Computed properties of NiTa2P3F3 (Cm)

This crystal was built from PdTa2P3F3 (Cm; itself made from Ta2PdS6 by substitution) by replacing Pd by Ni.

Method
Structure relaxed by PBE+D3(BJ) in a DFT program. Relaxed separately: r2SCAN+rVV10.

Computing times, on virtual CPUs of a shared Intel Xeon (Granite Rapids) server
Method | k-points | One run
PBE+D3(BJ) | 13×13×4 | 3.7 min on 2 CPUs
r2SCAN+rVV10 | 13×13×4 | 3.5 min on 2 CPUs
One run is the wall time to compute the 9-atom cell from scratch, at fixed geometry with those k-points, plus any analysis of its bands, orbitals and charges, which differs between methods.

An atom moved by 0.9 Å as the cell relaxed, so its bonds may not be those that it was built with. A machine-learned potential finds that this structure, once disturbed, distorts and gains at least 83 meV per atom. The properties listed below are for a state with no moment on Ni. The formation energy's elemental references include orthorhombic P.

Structure
The crystal is monoclinic (Cm). Its primitive cell in JSON:
{"lattice_angstrom": [[6.7397, -1.3596, 0.4663], [6.7397, 1.3596, 0.4663], [-4.31, 0.0, 7.5749]], "species": ["F", "F", "F", "P", "P", "P", "Ni", "Ta", "Ta"], "fractional": [[0.9848, 0.9848, 0.2759], [0.7141, 0.7141, 0.6538], [0.8493, 0.8493, 0.9339], [0.2471, 0.2471, 0.401], [0.9834, 0.9834, 0.6742], [0.2341, 0.2341, 0.1422], [0.056, 0.056, 0.9548], [0.5817, 0.5817, 0.2206], [0.3495, 0.3495, 0.7436]]}

Properties
Property | Method and value
Band gap (eV) | PBE+D3(BJ) gives 0.18, r2SCAN+rVV10 gives 0.24
Formation energy (eV/atom) | PBE+D3(BJ) gives −1.106, r2SCAN+rVV10 gives −1.255
Volume per atom (Å³) | PBE+D3(BJ) gives 16.03, r2SCAN+rVV10 gives 16.09